Relaxed structures: LiAgCl2

In LiAgCl2, one Li atom in 7 was replaced by Mg or Co. All runs used one cell of 28 atoms, in which the atoms and the lattice relaxed.

Mg substituting for Li in LiAgCl2 (R-3m), 1 in 7, relaxed in PBEsol (VASP):
{"group": "R-3", "cell": {"a": 9.707, "c": 22.155}, "sites": [["Ag", "3b", 0, 0, 0.5], ["Ag", "18f", 0.0153, 0.8359, 0.1681], ["Cl", "6c", 0, 0, 0.3962], ["Cl", "18f", 0.0426, 0.81, 0.0615], ["Cl", "18f", 0.0449, 0.8062, 0.2731], ["Li", "18f", 0.0441, 0.8145, 0.6669], ["Mg", "3a", 0, 0, 0]]}

Co substituting for Li in LiAgCl2 (R-3m), 1 in 7, spin-polarized, relaxed in PBEsol (VASP):
{"group": "R-3", "cell": {"a": 9.579, "c": 22.006}, "sites": [["Ag", "3b", 0, 0, 0.5], ["Ag", "18f", 0.019, 0.8261, 0.1678], ["Cl", "6c", 0, 0, 0.3957], ["Cl", "18f", 0.0392, 0.8183, 0.0618], ["Cl", "18f", 0.0483, 0.8107, 0.2727], ["Co", "3a", 0, 0, 0], ["Li", "18f", 0.0513, 0.8127, 0.6656]]}
